Relaxed structures: CoPtNi2Si4

In CoPtNi2Si4, every Pt atom was replaced by Zr, Ir or Au. Each began in the structure of CoPtNi2Si4, and the atoms and the lattice relaxed within its symmetry.

CoPtNi2Si4 (Pm), relaxed in PBEsol (VASP):
{"group": "Pm", "cell": {"a": 5.227, "b": 3.334, "c": 5.731, "beta": 90.35}, "sites": [["Co", "1b", 0.4941, 0.5, 0.6889], ["Ni", "1a", 0.0038, 0, 0.1973], ["Ni", "1a", 0.5114, 0, 0.3079], ["Pt", "1b", 0.9933, 0.5, 0.8126], ["Si", "1a", 0.1975, 0, 0.569], ["Si", "1a", 0.6605, 0, 0.9223], ["Si", "1b", 0.3295, 0.5, 0.0886], ["Si", "1b", 0.8099, 0.5, 0.4133]]}

CoPtNi2Si4 (Pm), relaxed in PW91 (SIESTA):
{"group": "Pm", "cell": {"a": 5.306, "b": 3.367, "c": 5.829, "beta": 90.32}, "sites": [["Co", "1b", 0.495, 0.5, 0.689], ["Ni", "1a", 0.003, 0, 0.1995], ["Ni", "1a", 0.5102, 0, 0.3066], ["Pt", "1b", 0.9944, 0.5, 0.8127], ["Si", "1a", 0.1969, 0, 0.5684], ["Si", "1a", 0.6603, 0, 0.9232], ["Si", "1b", 0.3303, 0.5, 0.0864], ["Si", "1b", 0.81, 0.5, 0.4142]]}

CoZrNi2Si4 (Pm), unstable to distortion according to a learned potential, relaxed in PW91 (SIESTA):
{"group": "Pm", "cell": {"a": 5.366, "b": 3.698, "c": 5.596, "beta": 101.88}, "sites": [["Co", "1b", 0.4579, 0.5, 0.3416], ["Ni", "1a", 0.0834, 0, 0.7837], ["Ni", "1a", 0.566, 0, 0.7263], ["Si", "1a", 0.1947, 0, 0.4036], ["Si", "1a", 0.5766, 0, 0.1737], ["Si", "1b", 0.3621, 0.5, 0.8846], ["Si", "1b", 0.8482, 0.5, 0.5901], ["Zr", "1b", 0.9111, 0.5, 0.0965]]}

CoIrNi2Si4 (Pm), relaxed in PW91 (SIESTA):
{"group": "Pm", "cell": {"a": 5.329, "b": 3.267, "c": 5.911, "beta": 90.21}, "sites": [["Co", "1b", 0.4943, 0.5, 0.6924], ["Ir", "1b", 0.9944, 0.5, 0.8101], ["Ni", "1a", 0.002, 0, 0.1993], ["Ni", "1a", 0.5074, 0, 0.3052], ["Si", "1a", 0.1925, 0, 0.5659], ["Si", "1a", 0.6695, 0, 0.9251], ["Si", "1b", 0.3259, 0.5, 0.0776], ["Si", "1b", 0.814, 0.5, 0.4244]]}

CoAuNi2Si4 (Pm), relaxed in PW91 (SIESTA):
{"group": "Pm", "cell": {"a": 5.352, "b": 3.454, "c": 5.815, "beta": 90.7}, "sites": [["Au", "1b", 0.9912, 0.5, 0.8191], ["Co", "1b", 0.4957, 0.5, 0.6848], ["Ni", "1a", 0.0025, 0, 0.2017], ["Ni", "1a", 0.517, 0, 0.3065], ["Si", "1a", 0.2095, 0, 0.5636], ["Si", "1a", 0.6434, 0, 0.9224], ["Si", "1b", 0.3357, 0.5, 0.0989], ["Si", "1b", 0.8051, 0.5, 0.4031]]}

CoZrNi2Si4 (Pm), held on the lattice of CoPtNi2Si4, relaxed in PBEsol (VASP):
{"group": "Pm", "cell": {"a": 5.227, "b": 3.334, "c": 5.731, "beta": 90.35}, "sites": [["Co", "1b", 0.486, 0.5, 0.6132], ["Ni", "1a", 0.0897, 0, 0.1809], ["Ni", "1a", 0.6275, 0, 0.2413], ["Si", "1a", 0.1794, 0, 0.5673], ["Si", "1a", 0.4672, 0, 0.8832], ["Si", "1b", 0.3528, 0.5, 0.2383], ["Si", "1b", 0.8662, 0.5, 0.4031], ["Zr", "1b", 0.9311, 0.5, 0.8727]]}

CoZrNi2Si4 (Pm), held on the lattice of CoPtNi2Si4, relaxed in PW91 (SIESTA):
{"group": "Pm", "cell": {"a": 5.306, "b": 3.367, "c": 5.83, "beta": 90.32}, "sites": [["Co", "1b", 0.4864, 0.5, 0.6151], ["Ni", "1a", 0.091, 0, 0.1795], ["Ni", "1a", 0.6296, 0, 0.2367], ["Si", "1a", 0.1777, 0, 0.5678], ["Si", "1a", 0.4662, 0, 0.883], ["Si", "1b", 0.3527, 0.5, 0.2439], ["Si", "1b", 0.8664, 0.5, 0.4031], ["Zr", "1b", 0.93, 0.5, 0.8708]]}
